Computed properties of C2H5F6N2As (P21/c)

This crystal was modelled from C2H5F6N2Sb (P21/c) by replacing Sb by As.

r2SCAN+D3(BJ): meta-GGA DFT (our DFT code), gave the structure
HSE06+D3: hybrid DFT (VASP), relaxed for itself
rVV10: plane-wave DFT (our DFT code), relaxed for itself

Computing times, on virtual CPUs of a shared Intel Xeon server
Method | k-points | One run
r2SCAN+D3(BJ) (our DFT code) | 3×3×2 | 2.8 min on 4 CPUs
r2SCAN+D3(BJ) (VASP) | 3×3×2 | not given
rVV10 (our DFT code) | 3×3×2 | 2.4 min on 2 CPUs
MVS (VASP) | 3×3×2 | not given
r2SCAN+D4 (our DFT code) | 3×3×2 | 90 s on 2 CPUs
HSE06+D3 (VASP) | 2×2×2 | not given
PBE0 (VASP) | 2×1×1 | not given
One run is the wall time to compute the 64-atom cell from scratch, at fixed geometry with those k-points, plus any analysis of its bands, orbitals and charges, which differs between methods. Semilocal runs correct the energies, forces and stresses of HSE06+D3 (VASP) for a coarse k-mesh, and a single run's time leaves them out.

The formation energy's elemental references include diamond-cubic C. HSE06+D3 (VASP): In tests on layered crystals, this functional mostly had a layer's own lattice within 1%, but put the layers 2 to 3% too far apart. The HSE06+D3 k-mesh is coarse, which can put its gap about 0.05 eV off.

Monoclinic, P21/c (No. 14), with a = 7.344 Å, b = 9.216 Å, c = 9.744 Å, β = 100.8°
H 4e (0.318, 0.079, 0.401), 4e (0.214, 0.065, 0.232), 4e (0.438, 0.109, 0.275), 4e (0.336, 0.326, 0.401), 4e (0.112, 0.287, 0.306)
C 4e (0.259, 0.278, 0.305), 4e (0.305, 0.354, 0.186)
N 4e (0.310, 0.122, 0.301), 4e (0.346, 0.413, 0.093)
F 4e (0.793, 0.327, 0.170), 4e (0.078, 0.579, 0.299), 4e (0.222, 0.979, 0.040), 4e (0.984, 0.234, 0.009), 4e (0.587, 0.113, 0.121), 4e (0.353, 0.734, 0.072)
As 4e (0.786, 0.175, 0.064)

Method | Band gap (eV) | Formation energy (eV/atom) | Volume per atom (Å³) | Bulk modulus (GPa)
r2SCAN+D3(BJ) | 6.49 | −1.206 | 10.12 | n/a
HSE06+D3 | 7.65 | n/a | 10.52 | n/a
rVV10 | 4.82 | −1.133 | 10.37 | 19

In r2SCAN+D3(BJ) the gap is nearly direct; the valence edge is mainly N p, C p and F p; the conduction edge is mainly As s and F p. Local-orbital LDA in the program CP2K has no result, as its relaxation didn't settle in 14 steps.

At 0 K, rVV10 finds no imaginary vibration at the zone centre.